Crystal record: Cu2GaBSeS3 (Cc)

Cu2GaBSeS3 was built from Ag2GaBSe4 (I-4) by rearranging the Ga and Ag atoms into a pattern of space group Ama2, then replacing Ag by Cu, then replacing 75% of the Se by S in an ordered pattern.

We optimised the atoms and lattice with plane-wave r2SCAN in VASP, keeping the symmetry. We then ran G0W0@HSE06 (VASP) on the result.

Computing times, on virtual CPUs of a shared Intel Xeon server
Method | k-points | One run
r2SCAN (VASP) | 6×6×5 | 5.3 min on 16 CPUs
HSE06 (VASP) | 3×3×3 | 16 min on 16 CPUs
G0W0@HSE06 (VASP) | 2×2×2 | 41 min on 16 CPUs
evGW0@r2SCAN (VASP) | 2×2×2 | 20 min on 16 CPUs
One run is the wall time to compute the 16-atom cell from scratch, at fixed geometry with those k-points, plus any analysis of its bands, orbitals and charges, which differs between methods.

The G0W0@HSE06 gap is rough, as its basis and k-mesh aren't fully converged. The formation energy's elemental references include the S8 molecule.

The crystal is monoclinic (Cc). Its primitive cell in POSCAR format:
Cu2GaBSeS3
1.0
-2.6262 2.5882 5.0186
2.5882 -2.6262 5.0186
5.2192 5.2192 -0.0392
B Ga Cu S Se
2 2 4 6 2
Direct
0.5194 0.9829 0.24
0.9829 0.5194 0.74
0.5038 0.5141 0.9997
0.5141 0.5038 0.4997
0.9625 0.0058 0.5066
0.0058 0.9625 0.0066
0.997 0.5148 0.2576
0.5148 0.997 0.7576
0.3824 0.8962 0.0253
0.8962 0.3824 0.5253
0.829 0.8969 0.2516
0.3388 0.3893 0.7473
0.3893 0.3388 0.2473
0.8969 0.829 0.7516
0.3675 0.8997 0.472
0.8997 0.3675 0.972

At 0 K, the machine-learned potential PET-MAD-S 1.6 finds no imaginary vibration in a supercell of 64 atoms. Its r2SCAN energy of mixing from Cu2GaBSe4 and Cu2GaBS4 in the Ama2 structure is +5 meV/atom.

Band gap (eV): r2SCAN gives 0.15, G0W0@HSE06 gives 0.81
Formation energy (eV/atom): r2SCAN gives −0.478
Volume per atom (Å³): r2SCAN gives 17.07

The r2SCAN gap is so narrow that the bands may be crossed or inverted. The self-consistent evGW0@r2SCAN in the program VASP gives a band gap of 0.62 eV.